Tetragonal CrNi6Bi from first principles

CrNi6Bi was derived from CrNi6Sb (P4/mmm) by replacing Sb by Bi.

Method
The geometry is from r2SCAN (VASP, 450 eV cutoff) under symmetry constraints. Single-point runs followed with PBEsol+SOC (VASP). Values from PBEsol (VASP) and the machine-learned potential MACE-MPA-0 follow a separate relaxation.

Computing times, on virtual CPUs of a shared Intel Xeon server
Method | k-points | One run
r2SCAN (VASP) | 10×10×5 | not given
r2SCAN (GPAW) | 10×10×5 | 7.8 min on 8 CPUs
PBEsol (VASP) | 10×10×5 | not given
PBEsol+SOC (VASP) | 10×10×5 | not given
MVS (VASP) | 10×10×5 | not given
MACE-MPA-0 | n/a | under 1 s on 1 CPU
PBEsol+DMFT (w2dynamics) | 12×12×6 | not given
One run is the wall time to compute the 8-atom cell from scratch, at fixed geometry with those k-points, plus any analysis of its bands, orbitals and charges, which differs between methods. DMFT's k-points and times are for primitive cells, which can have fewer atoms, and one run covers its bands and all the iterations of its loop.

r2SCAN tends to overstate a metal's moments. The density of states is a broadened average over interpolated bands, and can be 20% or more from the value at the Fermi level itself. Bulk CrNi6Bi was computed with parallel spins. At its relaxed geometry under PBEsol, one antiparallel start ends about 15 meV per magnetic atom higher, and no other order was tried. That test may not hold for r2SCAN, which finds much larger moments.

Structure
The crystal is tetragonal (P4/mmm). Its primitive cell in POSCAR format:
CrNi6Bi
1.0
2.6127 0 2.6127
2.6127 0 -2.6127
0 7.2804 0
Cr Ni Bi
1 6 1
Direct
0 0 0
0.5 0.5 0
0.5 0.5 0.5
0 0.5 0.2292
0 0.5 0.7708
0.5 0 0.2292
0.5 0 0.7708
0 0 0.5

Properties
Formation energy (eV/atom): r2SCAN gives 0.134, PBEsol gives 0.078, MACE-MPA-0 gives 0.093
Spin moment per atom (μB): r2SCAN gives 0.65, PBEsol gives 0.29, PBEsol+SOC gives 0.31
Volume per atom (Å³): r2SCAN gives 12.42, PBEsol gives 12.05, MACE-MPA-0 gives 12.59
Bulk modulus (GPa): MACE-MPA-0 gives 166
Density of states at E_F (states/eV per atom): r2SCAN gives 1.03, PBEsol gives 1.04, PBEsol+SOC gives 1.10

It has no band gap in r2SCAN, and the states at the Fermi level are mainly Ni d and Cr d. Dynamical mean-field theory (PBEsol+DMFT in w2dynamics; U = 4.5 eV and J = 0.7 eV on Cr d; U = 8.5 eV and J = 0.93 eV on Ni d) describes the paramagnet at 600 K. Such results depend on U and J. The paramagnet is a metal whose carriers scatter strongly off the large moments of Cr, so no mass enhancement is given. It has unscreened d moments of up to 3.0 μB.

Stability
At 0 K, MACE-MPA-0 finds no imaginary vibration in a supercell of 32 atoms. In r2SCAN it is unstable against its elements.